Relaxed structures: BaTaTe3

In BaTaTe3, every Ba atom was replaced by Ca or Sr. Each began in the structure of BaTaTe3, and the atoms and the lattice relaxed within its symmetry.

BaTaTe3 (P63/mmc), unstable to distortion according to a learned potential, relaxed in PBEsol (VASP):
{"group": "P6_3/mmc", "cell": {"a": 7.673, "c": 6.093}, "sites": [["Ba", "2d", "1/3", "2/3", 0.75], ["Ta", "2a", 0, 0, 0], ["Te", "6h", 0.1771, 0.3542, 0.25]]}

SrTaTe3 (P63/mmc), held on the lattice of BaTaTe3, relaxed in PBEsol (VASP):
{"group": "P6_3/mmc", "cell": {"a": 7.673, "c": 6.093}, "sites": [["Sr", "2d", "1/3", "2/3", 0.75], ["Ta", "2a", 0, 0, 0], ["Te", "6h", 0.1776, 0.3552, 0.25]]}
